Na2FeVF7 (Ima2)

The starting structure is that of Na2MgAlF7 (Ima2), with Al replaced by V, and Mg replaced by Fe.

VASP relaxed the atoms and the lattice in PBE+U, with PBE PAW potentials (F, Na_pv, V_pv, Fe_pv), a 520 eV cutoff, Gaussian smearing of 0.05 eV, U = 3.25 eV on V d, U = 5.3 eV on Fe d and 4×4×4 k-points along the computed cell's own vectors. r2SCAN was run once at that geometry, with no U, from the same starting spins. The spins are collinear and spin–orbit coupling is left out, so no moment has an orbital part. An atom's moment is the part within a sphere round it, so the atoms' moments needn't add up to the cell's. In a test, such moments on V to Ni lay typically 0.2 to 0.4 μB from measured ordered moments. In a test, a search of spin orders like the one below ended with antiparallel spins for three in four known antiferromagnets, and with parallel ones for seven in eight ferromagnets.

Computing times, on virtual CPUs of a shared Intel Xeon server
Method | k-points | Work | Runs | Total CPU time
PBE+U (VASP) | 4×4×4 | 1 cell of 22 atoms, relaxed | 7 | 40 h
r2SCAN (VASP) | 4×4×4 | 1 cell of 22 atoms, fixed geometry | 1 | 12 h
A total includes any relaxation, mostly from another method's geometry, and further runs for band edges, spin states, other properties or references, whose cells and meshes can differ.

The PBE+U formation energy is against the pure elements, each relaxed by the same method but with no U on V or Fe. It includes the fitted corrections of Wang et al. (2021) that the Materials Project uses: −0.462 eV for each F, −1.700 eV for each V and −2.256 eV for each Fe. In a test on known compounds, such values lay typically 0.05 eV per atom from measured enthalpies, and over 0.18 in one case of ten. It doesn't show whether the crystal is stable against other compounds.

The crystal is orthorhombic, Ima2 (No. 46), with a = 10.680 Å, b = 7.691 Å, c = 7.377 Å. These and the sites are of the conventional cell, and the computed one has 22 atoms.

Element | Site | Position | Spin moment in PBE+U (μB) | Spin moment in r2SCAN (μB)
F | 8c | 0.1165, 0.0557, 0.3896 | 0.01 | 0.03
F | 8c | 0.1149, 0.4413, 0.2884 | 0.01 | 0.03
F | 4b | 1/4, 0.1438, 0.0893 | 0.05 | 0.10
F | 8c | 0.0876, 0.7309, 0.0892 | 0.00 | 0.00
Na | 4b | 3/4, 0.2345, 0.3391 | 0.00 | 0.00
Na | 4a | 0, 0, 0.0840 | 0.00 | 0.00
V | 4a | 0, 0, 0.5891 | −1.88 | −1.99
Fe | 4b | 1/4, 0.2504, 0.3392 | 3.78 | 3.83

Property | Method and value
Net spin moment of the 22-atom cell | PBE+U gives 4.00 μB, r2SCAN gives 4.00 μB
Formation energy | PBE+U gives −2.999 eV/atom
Volume | PBE+U gives 13.77 Å³ per atom

In PBE+U the state given has antiparallel spins that don't cancel, and a gap at the computed k-points. Its spins started with sizes of 3 μB on V and 5 μB on Fe. The crystal was first relaxed from a start with parallel spins, and two other patterns of signs were then tried at that geometry. The lower lay 3 meV per atom of Fe or V below the first state, so it was relaxed in its turn and is the one given. The first had parallel spins, with a net moment of 12.00 μB for this cell. So small a difference leaves the true order open. The relaxation kept the symmetry of the atoms and their starting spins. Any distortions of under 0.02 Å were then averaged out.